Crystal record: Ta3ZrTi2N6 (P4/mmm)

This crystal was built from Hf3ZrTi2N6 (P4/mmm; itself made from HfTiN2 by substitution) by replacing Hf by Ta.

Our DFT code relaxed the cell in r2SCAN, with our DFT code's soft PAW datasets, plane waves to 500 eV, Gaussian smearing of 0.1 eV. A copy was also relaxed with the hybrid HSE06 (our DFT code) and the machine-learned potential PET-OMat-S.

Computing times, on virtual CPUs of a shared Intel Xeon server
Method | k-points | One run
r2SCAN (our DFT code) | 10×10×3 | 93 s on 1 CPU
r2SCAN (VASP) | 10×10×3 | not given
r2SCAN+SOC (our DFT code) | 10×10×3 | 3.5 min on 1 CPU
HSE06 (our DFT code) | 10×10×3 | 39 s on 6 CPUs
PET-OMat-S | n/a | under 1 s on 1 CPU
PBEsol+DMFT (w2dynamics) | 12×12×4 | not given
One run is the wall time to compute the 12-atom cell from scratch, at fixed geometry with those k-points, plus any analysis of its bands, orbitals and charges, which differs between methods. DMFT's k-points and times are for primitive cells, which can have fewer atoms, and one run covers its bands and all the iterations of its loop.

A machine-learned potential finds that this structure, once disturbed, distorts and gains at least 9 meV per atom. HSE06 tends to make a metal's bands too wide and its moments too large, so a GGA is often nearer to measurement. The density of states is a broadened average over interpolated bands, and can be 20% or more from the value at the Fermi level itself.

Property | Method and value
Formation energy (eV/atom) | r2SCAN gives −1.470, HSE06 gives −1.380, PET-OMat-S gives −1.361
Volume per atom (Å³) | r2SCAN gives 10.52, HSE06 gives 10.38, PET-OMat-S gives 10.67
Bulk modulus (GPa) | PET-OMat-S gives 284
Density of states within 0.4 eV of E_F (states/eV per atom) | r2SCAN gives 0.42, HSE06 gives 0.35

It has no band gap in r2SCAN, and the states at the Fermi level are mainly Ti d and Ta d. It has none in HSE06 either. Dynamical mean-field theory (PBEsol+DMFT in w2dynamics; U = 4.6 eV and J = 0.57 eV on Ti d; a static U of 6 eV on N p) describes the paramagnet at 600 K. Such results depend on U and J, and some true Mott insulators stay metals. The paramagnet is a Fermi liquid. It has a mass enhancement of 1.1 and no large unscreened d moment.

At 0 K, PET-OMat-S finds it unstable, with imaginary vibration in a supercell of 48 atoms (down to 103i cm⁻¹).

{"space_group": "P4/mmm (No. 123)", "abc_angstrom": [3.107, 3.107, 13.081], "angles": [90, 90, 90], "sites": [["N", "1a", 0, 0, 0], ["N", "2h", 0.5, 0.5, 0.1727], ["N", "2g", 0, 0, 0.3376], ["N", "1d", 0.5, 0.5, 0.5], ["Ti", "2h", 0.5, 0.5, 0.3345], ["Zr", "1c", 0.5, 0.5, 0], ["Ta", "2g", 0, 0, 0.1763], ["Ta", "1b", 0, 0, 0.5]]}